Relaxed structures: InN

The amount of C in InN was varied, by putting it in place of one N atom in cells of 36, 16 and 8 atoms. In each cell the atoms and the lattice relaxed.

C substituting for N in InN (P63mc), 5.56% C, spin-polarized, relaxed in PBE (VASP):
{"group": "R3m", "cell": {"a": 10.749, "c": 17.45}, "sites": [["C", "3a", 0, 0, 0.5974], ["In", "3a", 0, 0, 0.0562], ["In", "3a", 0, 0, 0.3898], ["In", "3a", 0, 0, 0.7227], ["In", "9b", 0.2216, 0.1108, 0.5552], ["In", "9b", 0.2218, 0.1109, 0.2224], ["In", "9b", 0.222, 0.4439, 0.5569], ["In", "18c", 0.0012, 0.334, 0.3892], ["N", "3a", 0, 0, 0.2634], ["N", "3a", 0, 0, 0.9305], ["N", "9b", 0.2215, 0.443, 0.0955], ["N", "9b", 0.2218, 0.4436, 0.4318], ["N", "9b", 0.2221, 0.4442, 0.7632], ["N", "18c", 0.0013, 0.3341, 0.93]]}

C substituting for N in InN (P63mc), 12.5% C, spin-polarized, relaxed in PBE (VASP):
16
Lattice="-3.5836 0.0032 -5.8385 3.5836 0.0032 -5.8385 -3.5836 -6.2161 0.0034" pbc="T T T"
N -3.58 -4.129 -9.485
N -1.792 -1.043 -9.445
In -1.792 -5.181 -8.762
In 0.013 -2.068 -8.757
N -5.375 -5.171 -6.565
C -1.792 -5.186 -6.568
N -3.595 -2.07 -6.556
N 0.012 -2.07 -6.556
In -1.792 -1.034 -5.867
In -3.579 -4.14 -5.839
In -0.004 -4.14 -5.839
In 1.792 -1.028 -5.812
N -1.792 -1.04 -3.675
N -3.587 -4.132 -3.647
In -1.792 -5.172 -2.934
In -0.013 -2.071 -2.919

C substituting for N in InN (P63mc), 25% C, spin-polarized, relaxed in PBE (VASP):
8
Lattice="3.5765 0 0 -1.7883 3.0974 0 0 0 11.841" pbc="T T T"
N 0 2.065 2.153
In 1.788 1.032 2.92
C 1.788 1.032 5.144
In 0 2.065 6.001
N 0 2.065 8.195
In 1.788 1.032 8.913
N 1.788 1.032 11.096
In 0 2.065 11.821
